Relaxed structures: CaAg2Zn9

One point defect at a time was put into CaAg2Zn9: Zn vacancy (site 2 of 3); Zn vacancy (site 3 of 3). The perfect cell has 36 atoms. Its lattice was held, and the atoms relaxed.

CaAg2Zn9 (C2/m), relaxed in r2SCAN:
{"group": "C2/m", "cell": {"a": 8.925, "b": 5.153, "c": 8.785, "beta": 109.79}, "sites": [["Ag", "4i", 0.1396, 0, 0.4194], ["Ca", "2a", 0, 0, 0], ["Zn", "2d", 0, 0.5, 0.5], ["Zn", "4i", 0.0891, 0.5, 0.2596], ["Zn", "4i", 0.1663, 0.5, 0.9997], ["Zn", "8j", 0.1649, 0.2462, 0.7405]]}

CaAg2Zn9 (C2/m), relaxed in PBEsol:
{"group": "C2/m", "cell": {"a": 8.862, "b": 5.117, "c": 8.721, "beta": 109.8}, "sites": [["Ag", "4i", 0.1402, 0, 0.421], ["Ca", "2a", 0, 0, 0], ["Zn", "2d", 0, 0.5, 0.5], ["Zn", "4i", 0.0895, 0.5, 0.2602], ["Zn", "4i", 0.1662, 0.5, 0.9995], ["Zn", "8j", 0.1648, 0.2459, 0.74]]}

CaAg2Zn9 (C2/m), relaxed in r2SCAN+D3(BJ):
{"group": "C2/m", "cell": {"a": 8.849, "b": 5.109, "c": 8.716, "beta": 109.78}, "sites": [["Ag", "4i", 0.1401, 0, 0.4206], ["Ca", "2a", 0, 0, 0], ["Zn", "2d", 0, 0.5, 0.5], ["Zn", "4i", 0.089, 0.5, 0.2594], ["Zn", "4i", 0.1664, 0.5, 0.9998], ["Zn", "8j", 0.1649, 0.2462, 0.7408]]}

A neutral Zn vacancy (site 2 of 3) in CaAg2Zn9 (C2/m), 36-atom cell, relaxed in r2SCAN:
35
Lattice="2.5764 1.4875 8.2661 -7.7292 -4.4625 0 7.7292 -4.4625 0" pbc="T T T"
Zn -2.58 -7.285 0.01
Zn 0.13 -3.054 0.01
Zn -1.32 -6.674 2.149
Zn 1.301 -6.716 2.14
Zn -5.166 -4.44 2.14
Zn 5.153 -4.446 2.081
Zn 1.289 -2.269 2.149
Zn -3.87 -2.234 2.094
Zn -1.274 -2.24 2.081
Zn 0.023 -4.444 2.178
Zn 3.892 -2.22 2.178
Ag 2.617 -4.489 3.508
Ag -2.579 -4.415 3.508
Ag -0.025 -0.014 3.456
Zn -2.523 -1.456 4.115
Zn 0.005 -6.012 4.15
Zn 2.525 -1.452 4.15
Ag -5.207 -3.006 4.75
Ag 5.189 -2.992 4.75
Ag 0.003 -2.936 4.75
Zn -1.302 -5.184 6.109
Zn 1.291 -5.176 6.116
Zn 3.827 -5.216 6.09
Zn -2.604 -3.002 6.09
Zn 2.589 -2.998 6.109
Zn 3.892 -0.756 6.116
Zn 7.733 -3.01 6.219
Zn -1.255 -0.725 6.201
Zn 1.259 -0.723 6.219
Zn 2.573 -4.455 8.263
Ca 5.326 -3.076 8.265
Ca -0.001 -2.775 8.265
Zn -2.709 -1.564 8.255
Zn 5.158 -0.006 8.263
Ca 2.404 1.388 8.255

A neutral Zn vacancy (site 2 of 3) in CaAg2Zn9 (C2/m), 36-atom cell, relaxed in PBEsol:
35
Lattice="2.5584 1.4771 8.2059 -7.6751 -4.4312 0 7.6751 -4.4312 0" pbc="T T T"
Zn -2.566 -7.229 0.007
Ca 2.725 -4.53 0
Ca -2.56 -4.238 0
Zn 0.131 -3.039 0.007
Zn 1.297 -6.665 2.123
Zn -1.314 -6.631 2.136
Zn -5.123 -4.407 2.123
Zn 5.116 -4.417 2.051
Zn 1.275 -2.253 2.136
Zn -3.841 -2.218 2.086
Zn -1.267 -2.223 2.051
Zn 0.014 -4.413 2.184
Zn 3.861 -2.213 2.184
Ag -0.021 -0.012 3.446
Ag 2.594 -4.456 3.489
Ag -2.562 -4.387 3.489
Zn 0.008 -6.005 4.124
Zn -2.479 -1.431 4.08
Zn 2.479 -1.422 4.124
Ag -5.168 -2.984 4.709
Ag 5.153 -2.971 4.711
Ag 0.003 -2.914 4.711
Zn 3.798 -5.182 6.031
Zn -2.589 -2.982 6.031
Zn -1.291 -5.141 6.051
Zn 1.283 -5.135 6.061
Zn 2.578 -2.979 6.051
Zn 3.87 -0.753 6.061
Zn 7.678 -2.992 6.192
Zn -1.245 -0.719 6.165
Zn 1.248 -0.717 6.192
Zn 2.555 -4.42 8.203
Zn -2.691 -1.554 8.189
Zn 5.125 -0.008 8.203
Ca 2.394 1.382 8.196

A neutral Zn vacancy (site 2 of 3) in CaAg2Zn9 (C2/m), 36-atom cell, relaxed in r2SCAN+D3(BJ):
35
Lattice="2.5544 1.4748 8.2014 -7.6631 -4.4243 0 7.6631 -4.4243 0" pbc="T T T"
Zn -2.558 -7.223 0.01
Zn 0.128 -3.028 0.01
Zn 1.292 -6.656 2.123
Zn -1.308 -6.622 2.131
Zn -5.118 -4.402 2.123
Zn 5.108 -4.412 2.053
Zn -3.835 -2.214 2.065
Zn -1.267 -2.219 2.053
Zn 1.275 -2.246 2.131
Zn 0.018 -4.406 2.16
Zn 3.857 -2.206 2.16
Ag -0.023 -0.013 3.443
Ag -2.557 -4.382 3.484
Ag 2.59 -4.448 3.484
Zn 0.005 -5.962 4.119
Zn -2.503 -1.445 4.078
Zn 2.503 -1.439 4.119
Ag -5.154 -2.976 4.709
Ag 5.14 -2.964 4.71
Ag 0.003 -2.915 4.71
Zn 3.798 -5.169 6.045
Zn -2.578 -2.975 6.045
Zn -1.291 -5.141 6.064
Zn 1.282 -5.134 6.07
Zn 2.566 -2.972 6.064
Zn 3.858 -0.747 6.07
Zn 7.667 -2.986 6.177
Zn -1.244 -0.718 6.155
Zn 1.248 -0.716 6.177
Zn 2.552 -4.417 8.199
Ca 5.278 -3.049 8.199
Ca -0.001 -2.753 8.199
Zn -2.685 -1.55 8.19
Zn 5.114 -0.005 8.199
Ca 2.386 1.377 8.192
